Relaxed structures: Cd5S4Se

In Cd5S4Se, every Cd atom was replaced by Mg or Ge. Each began in the structure of Cd5S4Se, and the atoms and the lattice relaxed within its symmetry.

Mg5S4Se (I4/mmm), relaxed in PBE (SIESTA):
{"group": "I4/mmm", "cell": {"a": 3.768, "c": 26.602}, "sites": [["Mg", "2a", 0, 0, 0], ["Mg", "4e", 0, 0, 0.2001], ["Mg", "4e", 0, 0, 0.3961], ["S", "4e", 0, 0, 0.1018], ["S", "4e", 0, 0, 0.2988], ["Se", "2b", 0, 0, 0.5]]}

Ge5S4Se (I4/mmm), unstable to distortion according to a learned potential, relaxed in PBE (SIESTA):
{"group": "I4/mmm", "cell": {"a": 3.92, "c": 27.693}, "sites": [["Ge", "2a", 0, 0, 0], ["Ge", "4e", 0, 0, 0.1989], ["Ge", "4e", 0, 0, 0.3962], ["S", "4e", 0, 0, 0.1019], ["S", "4e", 0, 0, 0.3001], ["Se", "2b", 0, 0, 0.5]]}
